Relaxed structures: MoSSe

Shear strain was applied to MoSSe between [1-100] and [0001]. The strain is the decrease of the right angle between them, in hundredths of a radian. Only the atoms relaxed in the strained cells.

MoSSe (P-6m2), +2.25% shear strain between [1-100] and [0001], relaxed in rev-vdW-DF2 (VASP):
{"group": "Cm", "cell": {"a": 5.599, "b": 3.232, "c": 12.674, "beta": 91.29}, "sites": [["Mo", "2a", 0.1682, 0.5, 0.4999], ["Mo", "2a", 0.4985, 0.5, 0.0001], ["S", "2a", 0.1592, 0.5, 0.8779], ["S", "2a", 0.171, 0.5, 0.1223], ["Se", "2a", 0.008, 0, 0.6343], ["Se", "2a", 0.495, 0.5, 0.3656]]}

MoSSe (P-6m2), +4.5% shear strain between [1-100] and [0001], relaxed in rev-vdW-DF2 (VASP):
{"group": "Cm", "cell": {"a": 5.6, "b": 3.232, "c": 12.676, "beta": 92.58}, "sites": [["Mo", "2a", 0.1741, 0.5, 0.4996], ["Mo", "2a", 0.4926, 0.5, 0.0004], ["S", "2a", 0.1474, 0.5, 0.8782], ["S", "2a", 0.1711, 0.5, 0.1226], ["Se", "2a", 0.0205, 0, 0.6339], ["Se", "2a", 0.4943, 0.5, 0.3652]]}

MoSSe (P-6m2), +6.75% shear strain between [1-100] and [0001], relaxed in rev-vdW-DF2 (VASP):
{"group": "Cm", "cell": {"a": 5.601, "b": 3.232, "c": 12.68, "beta": 93.87}, "sites": [["Mo", "2a", 0.1893, 0.5, 0.4986], ["Mo", "2a", 0.4774, 0.5, 0.0014], ["S", "2a", 0.1258, 0.5, 0.8792], ["S", "2a", 0.1621, 0.5, 0.1237], ["Se", "2a", 0.0027, 0, 0.3641], ["Se", "2a", 0.0427, 0, 0.6329]]}
